Relaxed structures from a DFT study of Li on Si's site in SiO2 (P3221)

They can include metastable forms and reference structures, such as a clean host or a free molecule. Learned potentials proposed many of the starting structures, and made any amorphous part.

A periodic cell (LiO48Si23, atomic moments summing to 0.8 μB), relaxed in r2SCAN:
72
Lattice="-4.9196 -8.521 0 -9.8392 0 0 0 0 -10.8317" pbc="T T T"
Si -8.794 -6.339 -10.685
O -9.464 -1.853 -10.274
O -4.549 -1.75 -10.23
O -12.301 -6.1 -9.979
O -4.968 -6.831 -9.931
O -7.445 -5.965 -9.896
O -6.998 -2.504 -9.696
O -2.099 -2.451 -9.655
O -9.883 -6.922 -9.594
Si -8.47 -2.293 -9.058
Si -6.233 -6.525 -9
Si -3.577 -2.268 -9.044
Si -11.245 -6.436 -8.834
O -4.141 -3.662 -8.467
O -8.931 -3.726 -8.443
O -6.643 -7.93 -8.333
O -11.005 -5.153 -7.92
O -8.558 -1.196 -7.901
O -5.925 -5.45 -7.836
O -3.518 -1.227 -7.803
O -11.826 -7.531 -7.691
Si -9.903 -4.201 -7.256
Si -5.037 -4.237 -7.255
Si -2.623 -0.05 -7.166
O -13.106 -7.094 -7.081
O -5.974 -3.112 -6.591
O -10.779 -3.026 -6.588
O -8.525 -7.467 -6.524
Li -8.537 -0.458 -6.279
O -9.037 -4.924 -6.098
O -4.035 -4.779 -6.092
O -1.598 -0.58 -6.016
O -6.808 -0.711 -5.761
Si -13.265 -6.197 -5.647
Si -8.5 -6.284 -5.423
Si -10.896 -1.97 -5.391
Si -6.075 -2.073 -5.348
O -11.865 -6.067 -4.901
O -6.992 -6.077 -4.898
O -9.406 -1.762 -4.769
O -4.576 -1.809 -4.772
O -4.528 -6.913 -4.648
O -9.436 -6.703 -4.172
O -6.998 -2.74 -4.162
O -2.055 -2.453 -4.237
Si -5.908 -6.551 -3.802
Si -10.949 -6.528 -3.646
Si -8.45 -2.355 -3.566
Si -3.521 -2.179 -3.612
O -11.472 -7.903 -2.996
O -6.473 -7.806 -2.948
O -9.073 -3.68 -2.889
O -3.938 -3.545 -2.893
O -5.734 -5.362 -2.729
O -11.035 -5.371 -2.524
O -8.373 -1.185 -2.459
O -3.472 -0.993 -2.521
Si -4.972 -4.227 -1.881
Si -7.45 -8.424 -1.796
Si -10.104 -4.281 -1.789
Si -7.472 -0.012 -1.825
O -13.352 -7.397 -1.207
O -11.012 -3.09 -1.2
O -5.962 -3.127 -1.22
O -8.435 -7.374 -1.052
O -4.15 -4.898 -0.673
O -6.526 -0.614 -0.665
O -1.606 -0.579 -0.656
O -9.347 -4.991 -0.55
Si -3.775 -6.321 -0.034
Si -10.961 -1.981 -0.022
Si -6.011 -2.01 -0.037

A periodic cell (LiO108Si53, atomic moments summing to 0.8 μB), relaxed in r2SCAN:
162
Lattice="7.3794 -4.2605 -10.8317 0 8.521 -10.8317 7.3794 4.2605 10.8317" pbc="T T T"
Li 8.677 3.847 -17.118
O 5.742 3.649 -16.902
Si 6.254 2.243 -16.287
O 7.736 2.51 -15.665
O 7.749 5.91 -15.496
Si 6.368 6.209 -14.645
Si 8.675 1.944 -14.442
Si 11.169 6.29 -14.435
O 5.873 4.857 -13.903
O 7.987 0.635 -13.815
O 10.585 4.923 -13.821
O 6.527 7.326 -13.49
O 8.766 3.106 -13.322
O 11.178 7.409 -13.267
Si 4.877 4.331 -12.727
Si 9.687 4.252 -12.655
Si 7.144 0.021 -12.588
O 3.963 5.515 -12.122
O 8.738 5.364 -11.972
O 6.219 1.169 -11.941
O 8.139 -0.557 -11.454
O 10.649 3.624 -11.522
O 5.735 3.703 -11.509
O 3.212 7.93 -11.46
O 8.133 7.86 -11.452
O 13.052 7.91 -11.453
Si 3.782 6.537 -10.87
Si 8.561 -1.99 -10.843
Si 6.208 2.328 -10.813
Si 8.666 6.486 -10.807
Si 13.589 6.516 -10.835
O 7.681 2.569 -10.195
O 10.127 6.74 -10.174
O 5.223 6.787 -10.181
O 7.444 -2.549 -9.839
O 2.769 5.95 -9.76
O 12.587 5.998 -9.67
O 10.135 1.819 -9.648
O 5.22 1.851 -9.627
O 7.664 5.996 -9.635
Si 1.327 6.194 -9.052
Si 6.108 -2.25 -9.013
Si 3.739 2.038 -9.014
Si 8.667 2.039 -9.028
Si 6.197 6.249 -9.005
Si 11.132 6.221 -9.019
O 8.104 0.642 -8.453
O 10.581 4.842 -8.388
O 5.644 4.861 -8.4
O 12.992 9.141 -8.372
O 8.189 9.051 -8.27
O 1.321 7.261 -7.861
O 6.35 -1.185 -7.818
O 3.782 3.109 -7.808
O 8.731 3.099 -7.806
O 6.26 7.34 -7.814
O 11.204 7.307 -7.822
O 2.922 9.579 -7.661
Si 7.22 0.044 -7.245
Si 4.727 4.268 -7.206
Si 9.647 4.278 -7.193
Si 12.106 8.484 -7.201
Si 7.18 8.481 -7.142
O 9.024 -2.77 -7.042
O 6.251 1.158 -6.604
O 3.802 5.406 -6.559
O 8.697 5.434 -6.587
O 13.728 5.427 -6.645
O 6.26 9.674 -6.566
O 11.296 1.301 -6.519
O 11.142 9.587 -6.534
O 3.247 -0.649 -6.131
O 8.227 -0.46 -6.069
O 0.771 3.614 -6.103
O 5.689 3.66 -6.054
O 10.576 3.742 -5.98
O 8.054 7.881 -5.923
O 3.041 7.809 -5.743
Si 8.863 -1.867 -5.615
Si 3.758 -2.008 -5.433
Si 1.271 2.237 -5.436
Si 6.203 2.269 -5.428
Si 8.643 6.491 -5.36
Si 11.139 2.377 -5.333
Si 3.709 6.42 -5.303
O 5.256 -1.795 -4.865
O 10.235 -1.694 -4.823
O 2.75 2.443 -4.832
O 7.668 2.487 -4.799
O 10.13 6.747 -4.782
O 12.584 2.628 -4.669
O 5.187 6.582 -4.653
O 5.215 1.765 -4.253
O 12.626 6.005 -4.301
O 10.123 1.829 -4.196
O 7.692 5.924 -4.181
O 5.266 10.308 -4.196
O 10.16 10.345 -4.219
O 2.748 5.769 -4.149
Si 3.738 1.98 -3.645
Si 13.588 2.025 -3.556
Si 8.651 2.097 -3.58
Si 11.179 6.294 -3.639
Si 8.678 10.552 -3.615
Si 6.238 6.159 -3.506
O 3.242 0.591 -2.995
O 13.068 0.606 -2.986
O 8.137 9.167 -2.991
O 10.679 4.941 -2.929
O 8.127 0.795 -2.803
O 5.784 4.796 -2.76
O 3.75 3.121 -2.505
O 8.687 3.295 -2.505
O 11.295 7.466 -2.535
O 6.317 7.351 -2.415
O 8.713 11.664 -2.439
O 13.627 3.068 -2.319
Si 2.293 0.019 -1.811
Si 7.199 -0.025 -1.773
Si 12.138 0.019 -1.795
Si 9.662 4.368 -1.815
Si 7.208 8.552 -1.817
Si 4.696 4.17 -1.734
O 1.39 1.21 -1.21
O 11.249 1.208 -1.171
O 8.758 5.542 -1.19
O 6.238 9.685 -1.202
O 3.779 5.349 -1.129
O 6.087 0.898 -1.026
O 10.52 3.683 -0.635
O 8.167 8.014 -0.629
O 5.424 3.398 -0.514
Si 11.023 2.293 0.002
Si 3.759 6.509 -0.006
Si 8.701 6.633 0
Si 5.924 2.016 0.154
O 5.234 6.712 0.607
O 10.17 6.841 0.626
O 7.68 10.974 0.619
O 7.366 2.309 0.808
O 2.534 2.481 0.821
O 12.379 2.601 0.809
O 9.922 1.703 1.019
O 7.717 6.095 1.162
O 4.883 1.563 1.343
Si 8.552 1.918 1.828
Si 6.248 6.294 1.791
Si 3.52 2.138 2.03
O 8.2 9.009 2.338
O 10.556 4.906 2.409
O 5.813 4.923 2.506
O 8.721 3.094 2.923
O 3.75 3.453 2.907
O 6.232 7.426 2.939
Si 7.253 8.513 3.546
Si 9.647 4.241 3.573
Si 4.805 4.4 3.648
O 8.688 5.34 4.266
O 5.656 3.647 4.791
Si 6.222 2.278 5.425
O 7.703 2.525 6.022
O 7.656 6.073 6.6

A periodic cell (LiO48Si23, atomic moments summing to 0.8 μB), relaxed in r2SCAN:
72
Lattice="-4.9196 -8.521 0 -9.8392 0 0 0 0 -10.8317" pbc="T T T"
Si -13.432 -6.259 -10.807
Si -8.512 -6.25 -10.811
Si -6.089 -1.991 -10.825
O -9.526 -1.846 -10.26
O -11.954 -6.095 -10.19
O -7.056 -5.985 -10.167
O -4.638 -1.72 -10.181
O -7.084 -2.548 -9.667
O -2.173 -2.515 -9.722
O -9.497 -6.757 -9.641
O -4.599 -6.7 -9.627
Si -8.583 -2.455 -9.109
Si -10.981 -6.635 -9.001
Si -6.056 -6.467 -8.987
Si -3.614 -2.238 -9.046
O -11.515 -8.046 -8.432
O -6.555 -7.865 -8.361
O -9.059 -3.844 -8.444
O -4.138 -3.617 -8.399
O -8.839 -1.399 -7.87
O -3.495 -1.131 -7.883
O -10.961 -5.521 -7.816
O -6.008 -5.339 -7.822
Si -10.019 -4.362 -7.224
Si -5.09 -4.158 -7.212
Li -7.788 -0.065 -7.166
Si -2.566 0 -7.217
O -8.415 -7.388 -6.555
O -13.67 -7.165 -6.609
O -10.919 -3.165 -6.622
O -6.024 -2.979 -6.628
O -1.639 -0.654 -6.067
O -9.065 -4.9 -6.041
O -4.146 -4.675 -5.989
O -6.533 -0.452 -5.917
Si -8.533 -6.278 -5.396
Si -3.647 -6.091 -5.39
Si -10.956 -2.047 -5.448
Si -6.007 -1.896 -5.415
O -11.997 -5.972 -4.795
O -9.481 -1.822 -4.839
O -4.518 -1.795 -4.801
O -7.091 -5.99 -4.731
O -9.549 -6.798 -4.256
O -4.611 -6.692 -4.239
O -2.084 -2.537 -4.247
O -7.009 -2.411 -4.239
Si -11.009 -6.525 -3.633
Si -6.077 -6.491 -3.583
Si -8.497 -2.257 -3.633
Si -3.547 -2.284 -3.615
O -11.569 -7.88 -2.966
O -6.575 -7.89 -2.968
O -8.989 -3.651 -2.979
O -4.089 -3.652 -2.953
O -10.899 -5.402 -2.476
O -8.515 -1.126 -2.476
O -3.502 -1.149 -2.459
O -5.978 -5.393 -2.408
Si -12.5 -8.513 -1.808
Si -7.513 -8.512 -1.808
Si -9.957 -4.267 -1.835
Si -5.026 -4.25 -1.782
O -10.921 -3.124 -1.225
O -5.974 -3.107 -1.156
O -13.435 -7.38 -1.144
O -8.437 -7.371 -1.148
O -1.65 -0.613 -0.65
O -9.046 -4.876 -0.646
O -4.081 -4.86 -0.621
O -6.653 -0.634 -0.649
Si -1.173 -2.024 -0.054

A periodic cell (LiO108Si53, atomic moments summing to 0.8 μB), relaxed in r2SCAN:
162
Lattice="7.3794 -4.2605 -10.8317 0 8.521 -10.8317 7.3794 4.2605 10.8317" pbc="T T T"
O 8.403 5.593 -17.395
O 5.717 3.618 -16.896
Si 6.249 2.227 -16.279
O 7.719 2.451 -15.658
O 7.681 6.112 -15.023
Si 8.713 1.998 -14.464
Si 11.124 6.274 -14.471
Si 6.192 6.295 -14.404
O 8.197 0.618 -13.804
O 5.697 4.895 -13.793
O 10.583 4.902 -13.826
O 8.723 3.133 -13.309
O 11.19 7.388 -13.295
O 6.256 7.407 -13.238
Si 9.664 4.27 -12.659
Si 7.257 0.001 -12.639
Si 4.76 4.263 -12.634
O 6.312 1.141 -11.996
O 3.82 5.4 -11.986
O 8.735 5.415 -12.006
O 8.196 -0.617 -11.476
O 5.702 3.647 -11.479
O 10.611 3.648 -11.504
O 3.207 7.885 -11.459
O 8.163 7.921 -11.474
O 13.071 7.883 -11.495
Si 6.229 2.267 -10.838
Si 3.747 6.515 -10.812
Si 8.677 6.53 -10.839
O 7.689 2.523 -10.208
O 5.204 6.757 -10.175
O 10.14 6.761 -10.199
O 5.221 1.783 -9.67
O 10.144 1.766 -9.69
O 2.744 5.967 -9.658
O 7.674 6.025 -9.679
O 12.598 6.001 -9.694
O 7.702 -2.456 -9.634
Si 1.241 6.083 -9.118
Si 6.243 -2.227 -8.997
Si 3.764 2.02 -9.017
Si 8.688 2.014 -9.047
Si 6.22 6.258 -9.022
Si 11.146 6.259 -9.038
O 3.241 9.023 -8.484
O 8.143 0.638 -8.407
O 5.701 4.873 -8.38
O 10.629 4.877 -8.395
O 8.182 9.133 -8.382
O 13.096 9.164 -8.374
O 3.817 3.141 -7.853
O 8.755 3.121 -7.874
O 0.991 7.164 -7.892
O 6.315 7.366 -7.854
O 11.234 7.383 -7.883
O 6.291 -1.108 -7.825
Si 7.198 0.08 -7.225
Si 4.738 4.302 -7.212
Si 9.697 4.257 -7.229
Li 2.11 8.481 -7.188
Si 7.244 8.515 -7.215
Si 12.167 8.519 -7.221
O 11.203 1.122 -6.594
O 6.248 1.23 -6.617
O 8.768 5.404 -6.588
O 13.667 5.371 -6.622
O 3.81 5.478 -6.614
O 6.313 9.665 -6.581
O 11.229 9.653 -6.563
O 3.244 -0.62 -6.057
O 10.635 3.631 -6.073
O 8.15 -0.429 -6.003
O 0.758 3.621 -6.044
O 5.651 3.699 -6.017
O 8.173 7.897 -6.042
O 3.295 8.019 -5.901
Si 3.761 -2.001 -5.41
Si 8.63 -1.824 -5.356
Si 1.305 2.246 -5.403
Si 11.146 2.243 -5.432
Si 6.196 2.309 -5.409
Si 8.716 6.514 -5.414
Si 3.815 6.578 -5.416
O 5.214 -1.739 -4.757
O 10.124 -1.698 -4.795
O 2.762 2.495 -4.763
O 7.664 2.527 -4.778
O 12.602 2.485 -4.779
O 5.314 6.669 -4.814
O 10.189 6.754 -4.801
O 10.127 1.759 -4.271
O 12.638 5.998 -4.264
O 5.204 10.292 -4.268
O 5.218 1.757 -4.245
O 7.759 5.984 -4.223
O 2.816 6.057 -4.237
O 10.136 10.279 -4.248
Si 3.76 1.989 -3.594
Si 8.673 2.01 -3.623
Si 13.607 1.998 -3.609
Si 6.277 6.193 -3.62
Si 11.177 6.248 -3.625
Si 8.674 10.512 -3.608
O 3.23 0.607 -2.954
O 8.137 0.628 -2.98
O 13.074 0.618 -2.971
O 5.74 4.819 -2.971
O 10.639 4.874 -2.975
O 8.157 9.121 -2.972
O 8.763 3.119 -2.45
O 13.69 3.123 -2.452
O 6.307 7.32 -2.458
O 11.227 7.372 -2.462
O 3.836 3.102 -2.426
O 8.733 11.628 -2.442
Si 2.284 -0.007 -1.793
Si 7.216 0.029 -1.791
Si 12.133 0.002 -1.816
Si 4.779 4.251 -1.801
Si 9.7 4.264 -1.808
Si 7.211 8.488 -1.825
O 6.294 1.181 -1.151
O 11.224 1.153 -1.153
O 3.841 5.415 -1.196
O 8.765 5.414 -1.17
O 6.23 9.623 -1.224
O 1.347 1.133 -1.145
O 10.629 3.649 -0.637
O 5.709 3.67 -0.616
O 8.134 7.904 -0.628
Si 6.186 10.74 -0.061
Si 1.33 2.262 0.017
Si 6.244 2.292 0.026
Si 11.165 2.273 0.012
Si 3.762 6.528 -0.028
Si 8.672 6.518 0.007
O 7.686 10.911 0.532
O 2.805 2.461 0.634
O 7.726 2.509 0.629
O 5.22 6.762 0.623
O 12.621 2.523 0.66
O 10.127 6.77 0.656
O 5.279 1.799 1.212
O 10.171 1.761 1.179
O 7.665 5.996 1.16
Si 3.782 1.918 1.825
Si 8.705 1.995 1.807
Si 6.195 6.211 1.79
O 5.655 4.823 2.401
O 8.151 8.96 2.391
O 10.633 4.892 2.455
O 3.804 3.05 2.997
O 8.763 3.116 2.97
O 6.245 7.296 2.993
Si 4.738 4.218 3.592
Si 9.694 4.263 3.61
Si 7.192 8.443 3.608
O 8.752 5.4 4.255
O 5.702 3.644 4.759
Si 6.219 2.263 5.407
O 7.674 2.498 6.063
O 7.687 5.999 6.592

A periodic cell (LiO48Si23, charge +2, atomic moments summing to 0.9 μB), relaxed in r2SCAN:
72
Lattice="-4.9196 -8.521 0 -9.8392 0 0 0 0 -10.8317" pbc="T T T"
Si -10.956 -2.003 -10.746
Si -8.902 -6.482 -10.565
O -5.182 -6.305 -10.372
O -4.649 -1.824 -10.058
O -7.12 -2.693 -9.858
O -12.496 -5.815 -9.794
O -9.602 -1.641 -9.832
O -10.201 -6.998 -9.695
O -2.163 -2.707 -9.737
O -7.698 -6.311 -9.514
Si -6.158 -6.236 -9.11
Si -8.48 -2.521 -9.092
Si -3.475 -2.124 -8.999
Si -11.435 -6.458 -8.789
O -9.089 -3.796 -8.366
O -3.032 -0.752 -8.281
O -5.864 -4.925 -8.223
O -5.941 -7.525 -8.119
O -12.556 -7.484 -7.958
O -3.962 -3.147 -7.865
O -10.901 -5.518 -7.619
O -8.064 -1.661 -7.543
Li -14.2 -8.458 -7.396
Si -7.074 -8.383 -7.294
Si -4.864 -4.261 -7.164
O -6.754 -1.658 -7.179
Si -9.89 -4.397 -7.074
O -12.551 -7.682 -6.49
O -8.116 -7.522 -6.442
O -3.914 -5.331 -6.444
O -1.063 -0.691 -6.381
O -10.741 -3.261 -6.344
O -8.796 -5 -6.079
O -5.796 -3.58 -6.014
Si -13.134 -6.424 -5.466
Si -6.369 -2.196 -5.475
Si -1.266 -2.005 -5.418
Si -8.292 -6.343 -5.347
O -2.811 -1.986 -5.021
O -6.839 -6.074 -4.732
O -11.836 -5.944 -4.67
O -7.756 -2.257 -4.745
O -5.267 -1.343 -4.703
O -4.416 -7.005 -4.439
O -9.358 -6.787 -4.223
O -10.211 -1.935 -4.092
Si -3.924 -1.847 -3.876
Si -5.792 -6.593 -3.623
Si -10.79 -6.476 -3.544
Si -8.755 -2.204 -3.458
O -4.188 -3.324 -3.292
O -11.339 -7.828 -2.871
O -6.429 -7.803 -2.774
O -8.685 -3.629 -2.693
O -5.574 -5.392 -2.589
O -3.529 -0.894 -2.649
O -8.379 -1.002 -2.472
O -10.697 -5.309 -2.442
Si -4.816 -4.1 -2.03
Si -12.327 -8.449 -1.763
Si -7.499 -8.454 -1.748
Si -9.764 -4.27 -1.656
O -5.826 -3.106 -1.256
O -13.201 -7.281 -1.091
O -10.598 -3.017 -1.092
O -8.504 -7.45 -0.963
O -3.7 -4.634 -0.99
O -6.561 -0.663 -0.601
O -1.743 -0.684 -0.576
O -9.13 -5.007 -0.368
Si -3.715 -6.021 -0.163
Si -6.005 -2.062 -0.049

A periodic cell (LiO48Si23, charge +3), relaxed in HSE06:
72
Lattice="-4.9196 -8.521 0 -9.8392 0 0 0 0 -10.8317" pbc="T T T"
Si -8.538 -6.285 -10.733
O -9.604 -2.131 -10.394
O -12.119 -5.932 -10.205
O -7.119 -2.916 -10.14
O -4.774 -1.72 -10.101
O -7.184 -5.918 -9.978
Si -8.642 -3.33 -9.963
O -9.682 -6.78 -9.736
O -4.707 -6.69 -9.739
O -2.273 -2.456 -9.654
Si -11.125 -6.468 -9.087
Si -3.72 -2.23 -8.998
Si -6.067 -6.484 -8.934
O -11.493 -7.989 -8.487
O -9.008 -3.931 -8.544
O -6.593 -7.9 -8.386
O -4.2 -3.596 -8.314
O -11.015 -5.455 -7.85
O -3.644 -1.06 -7.851
O -5.877 -5.487 -7.682
O -12.663 -8.036 -7.568
Si -9.999 -4.316 -7.309
Li -10.111 -8.498 -7.176
Si -7.494 -8.516 -7.224
Si -5.074 -4.216 -7.119
O -7.698 -0.666 -7.033
O -10.831 -3.059 -6.757
O -8.541 -7.438 -6.577
O -6.12 -3.122 -6.548
O -9.095 -4.898 -6.115
O -1.661 -0.622 -6.078
O -6.636 -0.581 -5.992
O -4.062 -4.587 -5.896
Si -10.992 -2.041 -5.518
Si -8.617 -6.265 -5.432
Si -6.221 -2.072 -5.345
O -7.176 -6.042 -4.767
O -9.619 -1.848 -4.732
O -4.773 -1.728 -4.716
Si -3.71 -5.178 -4.469
O -2.269 -2.577 -4.458
O -9.683 -6.78 -4.341
O -12.026 -5.581 -4.279
O -7.194 -2.579 -4.194
O -4.669 -6.381 -4.043
Si -3.629 -2.216 -3.713
Si -6.212 -6.423 -3.545
Si -8.639 -2.282 -3.545
Si -10.988 -6.521 -3.448
O -4.113 -3.871 -3.289
O -11.616 -7.923 -2.999
O -6.597 -7.858 -2.95
O -9.13 -3.648 -2.821
O -3.479 -1.197 -2.484
O -6.267 -5.254 -2.405
O -8.573 -1.139 -2.425
O -10.609 -5.696 -2.094
Si -5.13 -4.243 -1.906
Si -12.551 -8.51 -1.813
Si -7.516 -8.515 -1.806
Si -10.058 -4.263 -1.688
O -5.704 -2.82 -1.501
O -13.46 -7.329 -1.212
O -11.211 -3.273 -1.181
O -8.382 -7.299 -1.133
O -4.192 -4.839 -0.768
O -1.69 -0.662 -0.66
O -6.722 -0.596 -0.621
O -9.029 -4.631 -0.316
Si -6.083 -1.986 -0.153
Si -3.708 -6.218 -0.063
Si -1.311 -2.092 -0.05

A periodic cell (LiO48Si23, charge +2, net moment 1 μB), relaxed in HSE06:
72
Lattice="-4.9196 -8.521 0 -9.8392 0 0 0 0 -10.8317" pbc="T T T"
Si -8.52 -6.265 -10.741
O -9.574 -2.119 -10.376
O -12.103 -5.911 -10.213
O -7.088 -2.913 -10.143
O -4.724 -1.753 -10.13
O -7.163 -5.896 -9.986
Si -8.608 -3.325 -9.96
O -9.663 -6.722 -9.758
O -4.714 -6.694 -9.736
O -2.24 -2.451 -9.64
Si -11.134 -6.52 -9.076
Si -3.699 -2.239 -8.989
Si -6.067 -6.465 -8.921
O -11.508 -7.969 -8.525
O -8.961 -3.909 -8.533
O -6.608 -7.875 -8.357
O -4.172 -3.606 -8.308
O -11 -5.414 -7.897
O -3.647 -1.066 -7.861
O -13.389 -8.194 -7.779
O -5.857 -5.472 -7.674
Si -9.979 -4.319 -7.322
Li -10.381 -8.507 -7.178
Si -7.533 -8.518 -7.214
Si -5.056 -4.195 -7.093
O -8.483 -0.594 -7.092
O -10.786 -3.047 -6.752
O -8.56 -7.439 -6.569
O -6.073 -3.122 -6.501
O -9.087 -4.906 -6.117
O -1.683 -0.64 -6.077
O -4.013 -4.621 -5.906
O -6.603 -0.563 -5.935
Si -10.968 -2.043 -5.505
Si -8.606 -6.271 -5.435
Si -6.199 -1.953 -5.36
O -7.147 -6.064 -4.792
O -9.595 -1.815 -4.729
O -4.706 -1.797 -4.684
Si -3.678 -5.195 -4.472
O -2.204 -2.61 -4.42
O -9.626 -6.754 -4.291
O -11.996 -5.6 -4.28
O -7.141 -2.587 -4.189
O -4.646 -6.397 -4.049
Si -3.581 -2.246 -3.693
Si -6.192 -6.434 -3.563
Si -8.576 -2.268 -3.572
Si -10.954 -6.517 -3.436
O -4.057 -3.915 -3.266
O -11.577 -7.905 -2.958
O -6.57 -7.866 -2.951
O -9.111 -3.626 -2.841
O -3.417 -1.226 -2.456
O -6.247 -5.263 -2.424
O -8.539 -1.138 -2.426
O -10.591 -5.668 -2.09
Si -5.107 -4.26 -1.914
Si -12.523 -8.515 -1.802
Si -7.482 -8.517 -1.797
Si -10.025 -4.237 -1.7
O -5.68 -2.838 -1.507
O -13.451 -7.357 -1.183
O -11.171 -3.247 -1.175
O -8.344 -7.29 -1.135
O -4.194 -4.865 -0.764
O -6.681 -0.609 -0.626
O -1.654 -0.642 -0.636
O -8.987 -4.598 -0.336
Si -6.046 -1.997 -0.16
Si -3.686 -6.229 -0.043
Si -1.282 -2.079 -0.033

A periodic cell (LiO48Si23, net moment 1 μB), relaxed in HSE06:
72
Lattice="-4.9196 -8.521 0 -9.8392 0 0 0 0 -10.8317" pbc="T T T"
Si -6.122 -1.973 -10.778
Si -8.76 -6.499 -10.656
Si -10.958 -2.009 -10.722
O -4.915 -6.253 -10.15
O -12.152 -5.691 -10.075
O -4.761 -1.694 -9.975
O -9.995 -7.03 -9.776
O -7.211 -2.66 -9.8
O -2.283 -2.619 -9.795
O -9.669 -1.646 -9.764
O -7.499 -6.349 -9.679
Si -11.339 -6.572 -8.967
Si -6.05 -6.288 -9.038
Si -3.566 -2.093 -8.978
Si -8.53 -2.471 -8.932
O -9.2 -3.849 -8.463
O -12.32 -7.716 -8.437
O -3.098 -0.776 -8.183
O -5.905 -7.638 -8.128
O -5.921 -5.025 -8.058
O -4.013 -3.235 -7.954
O -10.895 -5.652 -7.716
Li -13.833 -8.37 -7.618
O -8.17 -1.673 -7.491
Si -7.018 -8.463 -7.257
Si -9.94 -4.497 -7.176
O -6.777 -1.586 -7.162
Si -4.862 -4.287 -7.09
O -7.973 -7.55 -6.36
O -3.864 -5.327 -6.411
O -1.099 -0.845 -6.369
O -10.799 -3.422 -6.349
O -8.807 -5.067 -6.191
O -12.996 -7.843 -6.106
O -5.694 -3.567 -5.927
Si -6.385 -2.152 -5.626
Si -13.207 -6.436 -5.359
Si -8.29 -6.331 -5.361
Si -1.284 -2.154 -5.431
O -2.819 -2.184 -4.98
O -5.262 -1.323 -4.781
O -11.841 -5.919 -4.664
O -7.699 -2.319 -4.749
O -6.919 -5.925 -4.644
O -9.375 -6.788 -4.263
O -4.459 -6.666 -4.173
O -10.195 -2.042 -4.128
Si -3.997 -1.915 -3.923
Si -10.789 -6.439 -3.567
Si -5.905 -6.437 -3.508
Si -8.71 -2.182 -3.517
O -4.384 -3.339 -3.274
O -11.291 -7.765 -2.806
O -6.462 -7.792 -2.841
O -3.497 -0.974 -2.709
O -8.627 -3.537 -2.64
O -8.385 -0.91 -2.591
O -10.63 -5.241 -2.502
O -5.866 -5.311 -2.361
Si -4.962 -4.047 -1.954
Si -7.477 -8.518 -1.825
Si -12.37 -8.391 -1.791
Si -9.699 -4.247 -1.659
O -13.269 -7.214 -1.169
O -8.456 -7.5 -1.053
O -5.867 -3 -1.149
O -3.768 -4.589 -1.02
O -10.584 -3.08 -1.011
O -1.673 -0.715 -0.673
O -6.7 -0.614 -0.573
O -8.984 -5.037 -0.465
Si -3.584 -5.952 -0.176

A periodic cell (LiO48Si23, charge -2, net moment 1 μB), relaxed in HSE06:
72
Lattice="-4.9196 -8.521 0 -9.8392 0 0 0 0 -10.8317" pbc="T T T"
Si -8.492 -6.273 -10.801
Si -13.402 -6.247 -10.811
Si -6.103 -2.001 -10.798
O -11.923 -5.988 -10.258
O -9.554 -1.835 -10.207
O -4.648 -1.747 -10.163
O -7.055 -5.983 -10.135
O -9.489 -6.779 -9.673
O -7.121 -2.543 -9.672
O -2.2 -2.541 -9.735
O -4.599 -6.615 -9.645
Si -11.021 -6.723 -9.082
Si -8.584 -2.382 -9.041
Si -3.619 -2.236 -9.023
Si -6.021 -6.404 -8.944
O -11.554 -8.129 -8.719
O -9.085 -3.785 -8.43
O -6.507 -7.81 -8.324
O -4.124 -3.573 -8.305
O -10.923 -5.591 -7.88
O -3.439 -1.077 -7.934
O -6.042 -5.239 -7.83
O -8.722 -1.333 -7.787
Si -10.031 -4.425 -7.266
Si -2.498 -0.001 -7.21
Li -12.477 -8.371 -7.145
Si -5.116 -4.104 -7.125
O -13.685 -7.056 -6.777
O -10.944 -3.255 -6.62
O -6.053 -2.904 -6.61
O -8.357 -7.441 -6.496
O -9.054 -4.956 -6.095
O -1.595 -0.73 -6.097
O -4.26 -4.647 -5.876
O -6.619 -0.409 -5.704
Si -3.713 -6.171 -5.523
Si -10.949 -2.124 -5.463
Si -8.538 -6.302 -5.385
Si -6.083 -1.812 -5.372
O -12.066 -5.969 -4.833
O -9.483 -1.945 -4.841
O -4.544 -1.78 -4.796
O -7.125 -5.991 -4.683
O -9.589 -6.784 -4.272
O -2.107 -2.556 -4.265
O -4.607 -6.672 -4.224
O -6.978 -2.553 -4.182
Si -11.074 -6.503 -3.701
Si -6.047 -6.479 -3.587
Si -8.46 -2.293 -3.643
Si -3.571 -2.273 -3.643
O -6.533 -7.885 -2.956
O -11.565 -7.813 -2.914
O -8.964 -3.646 -2.919
O -4.119 -3.606 -2.933
O -10.921 -5.355 -2.554
O -8.508 -1.101 -2.541
O -3.468 -1.138 -2.485
O -5.998 -5.386 -2.399
Si -12.497 -8.518 -1.823
Si -9.962 -4.294 -1.84
Si -5.036 -4.253 -1.784
Si -2.552 -0.002 -1.819
O -10.907 -3.155 -1.196
O -13.433 -7.437 -1.083
O -8.38 -7.389 -1.141
O -5.979 -3.159 -1.087
O -9.054 -4.931 -0.67
O -4.046 -4.879 -0.686
O -6.626 -0.695 -0.726
O -1.635 -0.653 -0.662
Si -11.006 -2.053 -0.034
